Tetragonal MgCu4O5 from first principles

This crystal was derived from MgZn4O5 (I-4m2; itself made from ZnO by substitution) by replacing Zn by Cu.

Method
VASP relaxed the cell in PBEsol, with PBE PAW potentials (O, Mg, Cu), a 520 eV cutoff, Gaussian smearing of 0.1 eV. A copy was also relaxed with the machine-learned potential PET-OMat-S.

Computing times, on virtual CPUs of a shared server
Method | k-points | One run
PBEsol (VASP) | 9×9×9 | 3.2 min on 2 CPUs
PET-OMat-S | n/a | under 1 s on 1 CPU
One run is the wall time to compute the 10-atom cell from scratch, at fixed geometry with those k-points, plus any analysis of its bands, orbitals and charges, which differs between methods.

The density of states is a broadened average over interpolated bands, and can be 20% or more from the value at the Fermi level itself.

Structure
The crystal is tetragonal (I-4m2). Its primitive cell in POSCAR format:
MgCu4O5
1.0
0.4542 -2.2474 -2.2928
0.4542 -2.2474 2.2928
-10.4487 -2.1116 -2.2928
O Mg Cu
5 1 4
Direct
0.1521 0.3479 0.6959
0.5518 0.9482 0.8964
0.9482 0.5518 0.1036
0.3479 0.1521 0.3041
0.75 0.75 0.5
0.5 0.5 0
0.7 0.3 0.6
0.1017 0.8983 0.7966
0.8983 0.1017 0.2034
0.3 0.7 0.4

Properties
Method | Formation energy (eV/atom) | Volume per atom (Å³) | Bulk modulus (GPa) | Density of states at E_F (states/eV per atom)
PBEsol | −0.902 | 11.21 | n/a | 0.96
PET-OMat-S | n/a | 11.70 | 130 | n/a

It has no band gap in PBEsol, and the states at the Fermi level are mainly Cu d and O p.

Stability
At 0 K, PET-OMat-S finds no imaginary vibration in a supercell of 40 atoms.